Cr4Zr4Si7 (I4/mmm)

The starting structure is that of Co4Hf4Ge7 (I4/mmm), with Co replaced by Cr, Hf replaced by Zr, and Ge replaced by Si.

VASP relaxed the atoms and the lattice in PBE, with PBE PAW potentials (Si, Cr_pv, Zr_sv), a 520 eV cutoff, Gaussian smearing of 0.1 eV and 6×6×6 k-points along the computed cell's own vectors. The spins are collinear and spin–orbit coupling is left out, so no moment has an orbital part. An atom's moment is the part within a sphere round it, so the atoms' moments needn't add up to the cell's.

Computing times, on virtual CPUs of a shared Intel Xeon server
Method | k-points | Work | Runs | Total CPU time
PBE (VASP) | 6×6×6 | 1 cell of 30 atoms, relaxed | 4 | 17 h
A total includes any relaxation, mostly from another method's geometry, and further runs for band edges, spin states, other properties or references, whose cells and meshes can differ.

The PBE formation energy is against the pure elements, each relaxed by the same method, and has no fitted corrections. In a test on known compounds, such values lay typically 0.05 eV per atom from measured enthalpies, and over 0.18 in one case of ten. It doesn't show whether the crystal is stable against other compounds.

The crystal is tetragonal, I4/mmm (No. 139), with a = 13.338 Å, c = 5.065 Å. These and the sites are of the conventional cell, and the computed one has 30 atoms.

Element | Site | Position | Spin moment in PBE (μB)
Si | 8h | 0.2908, 0.2908, 0 | 0.00
Si | 8j | 0.0906, 1/2, 0 | 0.00
Si | 8i | 0, 0.2943, 0 | 0.00
Si | 4e | 0, 0, 0.2507 | 0.00
Cr | 16k | 0.1475, 0.3525, 1/4 | 0.00
Zr | 8h | 0.1386, 0.1386, 0 | 0.00
Zr | 8j | 0, 0.1971, 1/2 | 0.00

Property | Method and value
Net spin moment of the 30-atom cell | PBE gives 0.02 μB
Formation energy | PBE gives −0.637 eV/atom
Volume | PBE gives 15.02 Å³ per atom

In PBE the state given has no atom with a moment of 0.1 μB or more, and no gap or one of under 0.1 eV. Its spins started with sizes of 3 μB on Cr. The crystal was first relaxed from a start with parallel spins, and two other patterns of signs were then tried at that geometry. Both ended with much the same moments as the first. An order that wasn't tried may lie lower. The relaxation kept the symmetry of the atoms and their starting spins. Any distortions of under 0.02 Å were then averaged out.